Orthorhombic La2Ni5Cu5 from first principles

The starting structure is that of YCu5 (P6/mmm), with Y replaced by La and half of the Cu replaced by Ni in one ordered arrangement.

VASP relaxed the cell in PBE, with PBE PAW potentials (Ni, Cu, La), a 500 eV cutoff, Gaussian smearing of 0.1 eV. A copy was also relaxed with the machine-learned potential PET-OMat-S.

Computing times, on virtual CPUs of a shared server
Method | k-points | One run
PBE (VASP) | 4×7×7 | 3.1 min on 8 CPUs
PET-OMat-S | n/a | under 1 s on 1 CPU
One run is the wall time to compute the 12-atom cell from scratch, at fixed geometry with those k-points, plus any analysis of its bands, orbitals and charges, which differs between methods.

The density of states is a broadened average over interpolated bands, and can be 20% or more from the value at the Fermi level itself. The properties listed below are for a state with no moment on Ni.

The crystal is orthorhombic (Amm2). Its primitive cell in POSCAR format:
La2Ni5Cu5
1.0
0 8.1251 0
-2.5416 0 4.376
2.5416 0 4.376
Ni Cu La
5 5 2
Direct
0 0.3415 0.3415
0 0.6573 0.6573
0.7497 0.5009 0.5009
0.5 0.6612 0.6612
0.2503 0.5009 0.5009
0.7519 0.9995 0.5008
0.7519 0.5008 0.9995
0.5 0.3378 0.3378
0.2481 0.9995 0.5008
0.2481 0.5008 0.9995
0 0.9999 0.9999
0.5 0 0

At 0 K, PET-OMat-S finds no imaginary vibration in a supercell of 48 atoms.

Property | PBE | PET-OMat-S
Formation energy (eV/atom) | −0.259 | −0.259
Volume per atom (Å³) | 15.06 | 14.85
Bulk modulus (GPa) | n/a | 116
Density of states within 0.4 eV of E_F (states/eV per atom) | 0.55 | n/a

It has no band gap in PBE.